Trigonal Gd2SmRh9 from first principles

The starting structure is that of SmNi3 (R-3m), with the Sm on one of its sites replaced by Gd, and Ni replaced by Rh.

VASP relaxed the atoms and the lattice in PBE+U, with PBE PAW potentials (Rh_pv, Sm_3, Gd), a 520 eV cutoff, Gaussian smearing of 0.1 eV, U = 6 eV on Gd f and 6×6×6 k-points along the computed cell's own vectors. The spins are collinear and spin–orbit coupling is left out, so no moment has an orbital part. An atom's moment is the part within a sphere round it, so the atoms' moments needn't add up to the cell's. In a test, a search of spin orders like the one below ended with antiparallel spins for three in four known antiferromagnets, and with parallel ones for seven in eight ferromagnets.

Computing times, on virtual CPUs of a shared Intel Xeon server
Method | k-points | Work | Runs | Total CPU time
PBE+U (VASP) | 6×6×6 | 1 cell of 12 atoms, relaxed | 5 | 32 h
A total includes any relaxation, mostly from another method's geometry, and further runs for band edges, spin states, other properties or references, whose cells and meshes can differ.

The 4f electrons of Sm are frozen in the core, as in Sm³⁺, so no computed moment includes theirs. By Hund's rules the free ion has 0.71 μB, from spin and orbit together, and a crystal's field can lower that. The PBE+U formation energy is against the pure elements, each relaxed by the same method, and has no fitted corrections. In a test on known compounds, such values lay typically 0.05 eV per atom from measured enthalpies, and over 0.18 in one case of ten. It doesn't show whether the crystal is stable against other compounds.

The crystal is trigonal (R-3m). Its 12-atom cell in extended XYZ format, in Å:
12
Lattice="-5.2956 0 0 2.6478 -4.5861 0 2.6478 1.5287 8.7714" pbc="T T T"
Rh -1.326 -0.766 6.614
Rh 2.648 -3.055 6.614
Rh 1.326 -0.766 6.614
Rh 1.326 -2.292 2.157
Rh -2.648 -0.003 2.157
Rh -1.326 -2.292 2.157
Rh 0 -3.057 0.013
Rh 0 0 8.758
Rh 2.648 -1.529 4.386
Sm 0 0 0
Gd 0 -3.057 5.119
Gd 0 0 3.653

Spin moments in μB, without the 4f electrons of Sm, in the same order of atoms:
PBE+U: −0.08 −0.08 −0.08 −0.08 −0.08 −0.08 −0.08 −0.08 −0.09 0.01 6.91 6.91

Property | Method and value
Net spin moment of the 12-atom cell, without the 4f electrons of Sm | PBE+U gives 13.72 μB
Formation energy | PBE+U gives −0.518 eV/atom
Volume | PBE+U gives 17.75 Å³ per atom

In PBE+U the state given has parallel spins, and no gap or one of under 0.1 eV. Its spins started with sizes of 7 μB on Gd. The crystal was first relaxed from a start with parallel spins, and two other patterns of signs were then tried at that geometry. The first state is the one given. The nearest other had antiparallel spins that cancel, and lay within 1 meV per atom of Gd of it, above or below. So small a difference leaves the true order open. The relaxation kept the symmetry of the atoms and their starting spins. Any distortions of under 0.02 Å were then averaged out.